Relaxed structures: Cu4As

In Cu4As, every As atom was replaced by P, Sb or Bi. Each began in the structure of Cu4As, and the atoms and the lattice relaxed within its symmetry.

Cu4As (I4/m), relaxed in SOGGA (VASP):
{"group": "I4/m", "cell": {"a": 5.77, "c": 3.655}, "sites": [["As", "2a", 0, 0, 0], ["Cu", "8h", 0.1036, 0.6934, 0.5]]}

Cu4As (I4/m), relaxed in HSE12 (our DFT code):
{"group": "I4/m", "cell": {"a": 5.839, "c": 3.779}, "sites": [["As", "2a", 0, 0, 0], ["Cu", "8h", 0.1064, 0.6933, 0.5]]}

Cu4As (I4/m), relaxed in LDA (SIESTA):
{"group": "I4/m", "cell": {"a": 5.757, "c": 3.609}, "sites": [["As", "2a", 0, 0, 0], ["Cu", "8h", 0.1014, 0.6919, 0.5]]}

Cu4P (I4/m), relaxed in SOGGA (VASP):
{"group": "I4/m", "cell": {"a": 5.596, "c": 3.644}, "sites": [["Cu", "8h", 0.1101, 0.6956, 0.5], ["P", "2a", 0, 0, 0]]}

Cu4P (I4/m), relaxed in r2SCAN (our DFT code):
{"group": "I4/m", "cell": {"a": 5.628, "c": 3.709}, "sites": [["Cu", "8h", 0.1131, 0.6929, 0.5], ["P", "2a", 0, 0, 0]]}

Cu4P (I4/m), relaxed in HSE06 (our DFT code):
{"group": "I4/m", "cell": {"a": 5.632, "c": 3.823}, "sites": [["Cu", "8h", 0.1177, 0.6923, 0.5], ["P", "2a", 0, 0, 0]]}

Cu4P (I4/m), relaxed in HSE12 (our DFT code):
{"group": "I4/m", "cell": {"a": 5.614, "c": 3.845}, "sites": [["Cu", "8h", 0.1191, 0.6923, 0.5], ["P", "2a", 0, 0, 0]]}

Cu4P (I4/m), relaxed in LDA (SIESTA):
{"group": "I4/m", "cell": {"a": 5.567, "c": 3.609}, "sites": [["Cu", "8h", 0.1085, 0.6948, 0.5], ["P", "2a", 0, 0, 0]]}

Cu4Sb (I4/m), relaxed in SOGGA (VASP):
{"group": "I4/m", "cell": {"a": 5.985, "c": 3.733}, "sites": [["Cu", "8h", 0.0976, 0.688, 0.5], ["Sb", "2a", 0, 0, 0]]}

Cu4Sb (I4/m), relaxed in r2SCAN (our DFT code):
{"group": "I4/m", "cell": {"a": 6.034, "c": 3.782}, "sites": [["Cu", "8h", 0.0971, 0.6867, 0.5], ["Sb", "2a", 0, 0, 0]]}

Cu4Sb (I4/m), relaxed in HSE06 (our DFT code):
{"group": "I4/m", "cell": {"a": 6.048, "c": 3.891}, "sites": [["Cu", "8h", 0.0974, 0.6893, 0.5], ["Sb", "2a", 0, 0, 0]]}

Cu4Sb (I4/m), relaxed in HSE12 (our DFT code):
{"group": "I4/m", "cell": {"a": 6.042, "c": 3.896}, "sites": [["Cu", "8h", 0.0977, 0.6898, 0.5], ["Sb", "2a", 0, 0, 0]]}

Cu4Sb (I4/m), relaxed in LDA (SIESTA):
{"group": "I4/m", "cell": {"a": 5.963, "c": 3.716}, "sites": [["Cu", "8h", 0.0943, 0.6857, 0.5], ["Sb", "2a", 0, 0, 0]]}

Cu4Bi (I4/m), unstable to distortion according to a learned potential, relaxed in SOGGA (VASP):
{"group": "I4/m", "cell": {"a": 6.233, "c": 3.703}, "sites": [["Bi", "2a", 0, 0, 0], ["Cu", "8h", 0.0944, 0.6785, 0.5]]}

Cu4Bi (I4/m), unstable to distortion according to a learned potential, relaxed in r2SCAN (our DFT code):
{"group": "I4/m", "cell": {"a": 6.312, "c": 3.736}, "sites": [["Bi", "2a", 0, 0, 0], ["Cu", "8h", 0.093, 0.676, 0.5]]}

Cu4Bi (I4/m), unstable to distortion according to a learned potential, relaxed in HSE06 (our DFT code):
{"group": "I4/m", "cell": {"a": 6.27, "c": 3.898}, "sites": [["Bi", "2a", 0, 0, 0], ["Cu", "8h", 0.0898, 0.6819, 0.5]]}

Cu4Bi (I4/m), unstable to distortion according to a learned potential, relaxed in HSE12 (our DFT code):
{"group": "I4/m", "cell": {"a": 6.24, "c": 3.932}, "sites": [["Bi", "2a", 0, 0, 0], ["Cu", "8h", 0.0897, 0.6832, 0.5]]}

Cu4P (I4/m), held on the lattice of Cu4As, relaxed in PBEsol (our DFT code):
{"group": "I4/m", "cell": {"a": 5.794, "c": 3.665}, "sites": [["Cu", "8h", 0.1088, 0.6948, 0.5], ["P", "2a", 0, 0, 0]]}

Cu4P (I4/m), held on the lattice of Cu4As, relaxed in SOGGA (VASP):
{"group": "I4/m", "cell": {"a": 5.77, "c": 3.655}, "sites": [["Cu", "8h", 0.1084, 0.6957, 0.5], ["P", "2a", 0, 0, 0]]}

Cu4P (I4/m), held on the lattice of Cu4As, relaxed in r2SCAN (our DFT code):
{"group": "I4/m", "cell": {"a": 5.815, "c": 3.699}, "sites": [["Cu", "8h", 0.1108, 0.6926, 0.5], ["P", "2a", 0, 0, 0]]}

Cu4P (I4/m), held on the lattice of Cu4As, relaxed in HSE06 (our DFT code):
{"group": "I4/m", "cell": {"a": 5.86, "c": 3.755}, "sites": [["Cu", "8h", 0.112, 0.694, 0.5], ["P", "2a", 0, 0, 0]]}

Cu4P (I4/m), held on the lattice of Cu4As, relaxed in HSE12 (our DFT code):
{"group": "I4/m", "cell": {"a": 5.839, "c": 3.779}, "sites": [["Cu", "8h", 0.1139, 0.6935, 0.5], ["P", "2a", 0, 0, 0]]}

Cu4P (I4/m), held on the lattice of Cu4As, relaxed in LDA (SIESTA):
{"group": "I4/m", "cell": {"a": 5.757, "c": 3.609}, "sites": [["Cu", "8h", 0.1063, 0.6948, 0.5], ["P", "2a", 0, 0, 0]]}
